Relaxed structures: CrPdAu2

One point defect at a time was put into CrPdAu2: Pd-on-Cr antisite; Au-on-Pd antisite; Pd-on-Au antisite. The perfect cell has 32 atoms. Its lattice was held, and the atoms relaxed.

A neutral Pd-on-Cr antisite in CrPdAu2 (P4/mmm), 32-atom cell, spin-polarized, relaxed in r2SCAN:
{"group": "I4/mmm", "cell": {"a": 11.369, "c": 8.012}, "sites": [["Au", "16k", 0.1251, 0.3749, 0.25], ["Au", "16m", 0.1252, 0.1252, 0.2497], ["Cr", "2b", 0, 0, 0.5], ["Cr", "4c", 0, 0.5, 0], ["Cr", "8h", 0.2493, 0.2493, 0.5], ["Pd", "2a", 0, 0, 0], ["Pd", "8i", 0, 0.2521, 0], ["Pd", "8j", 0, 0.2496, 0.5]]}

A neutral Pd-on-Cr antisite in CrPdAu2 (P4/mmm), 32-atom cell, spin-polarized, relaxed in PBEsol:
{"group": "I4/mmm", "cell": {"a": 11.218, "c": 7.941}, "sites": [["Au", "16k", 0.125, 0.375, 0.25], ["Au", "16m", 0.1255, 0.1255, 0.2503], ["Cr", "2b", 0, 0, 0.5], ["Cr", "4c", 0, 0.5, 0], ["Cr", "8h", 0.2495, 0.2495, 0.5], ["Pd", "2a", 0, 0, 0], ["Pd", "8i", 0, 0.2527, 0], ["Pd", "8j", 0, 0.2499, 0.5]]}

A neutral Au-on-Pd antisite in CrPdAu2 (P4/mmm), 32-atom cell, spin-polarized, relaxed in r2SCAN:
{"group": "I4/mmm", "cell": {"a": 11.369, "c": 8.012}, "sites": [["Au", "2a", 0, 0, 0], ["Au", "16k", 0.1248, 0.3752, 0.25], ["Au", "16m", 0.1258, 0.1258, 0.2521], ["Cr", "8i", 0, 0.2521, 0], ["Cr", "8j", 0, 0.2507, 0.5], ["Pd", "2b", 0, 0, 0.5], ["Pd", "4c", 0, 0.5, 0], ["Pd", "8h", 0.2498, 0.2498, 0]]}

A neutral Au-on-Pd antisite in CrPdAu2 (P4/mmm), 32-atom cell, spin-polarized, relaxed in PBEsol:
{"group": "I4/mmm", "cell": {"a": 11.218, "c": 7.941}, "sites": [["Au", "2a", 0, 0, 0], ["Au", "16k", 0.1248, 0.3752, 0.25], ["Au", "16m", 0.1258, 0.1258, 0.252], ["Cr", "8i", 0, 0.2523, 0], ["Cr", "8j", 0, 0.2507, 0.5], ["Pd", "2b", 0, 0, 0.5], ["Pd", "4c", 0, 0.5, 0], ["Pd", "8h", 0.2497, 0.2497, 0]]}

A neutral Pd-on-Au antisite in CrPdAu2 (P4/mmm), 32-atom cell, spin-polarized, relaxed in r2SCAN:
{"group": "Fmmm", "cell": {"a": 8.012, "b": 16.078, "c": 16.078}, "sites": [["Au", "4a", 0, 0, 0], ["Au", "8c", 0, 0.25, 0.25], ["Au", "8h", 0, 0.2499, 0.5], ["Au", "8i", 0, 0, 0.2495], ["Au", "16m", 0, 0.124, 0.376], ["Au", "16m", 0, 0.1248, 0.1249], ["Cr", "16j", 0.25, 0.25, 0.1251], ["Cr", "16n", 0.247, 0, 0.3768], ["Pd", "4b", 0, 0, 0.5], ["Pd", "16k", 0.25, 0.1248, 0.25], ["Pd", "16o", 0.2496, 0.1249, 0.5]]}

A neutral Pd-on-Au antisite in CrPdAu2 (P4/mmm), 32-atom cell, spin-polarized, relaxed in PBEsol:
{"group": "Fmmm", "cell": {"a": 7.941, "b": 15.864, "c": 15.864}, "sites": [["Au", "4a", 0, 0, 0], ["Au", "8c", 0, 0.25, 0.25], ["Au", "8h", 0, 0.25, 0.5], ["Au", "8i", 0, 0, 0.2496], ["Au", "16m", 0, 0.1241, 0.3759], ["Au", "16m", 0, 0.1248, 0.1249], ["Cr", "16j", 0.25, 0.25, 0.125], ["Cr", "16n", 0.2468, 0, 0.3769], ["Pd", "4b", 0, 0, 0.5], ["Pd", "16k", 0.25, 0.1247, 0.25], ["Pd", "16o", 0.2494, 0.1248, 0.5]]}
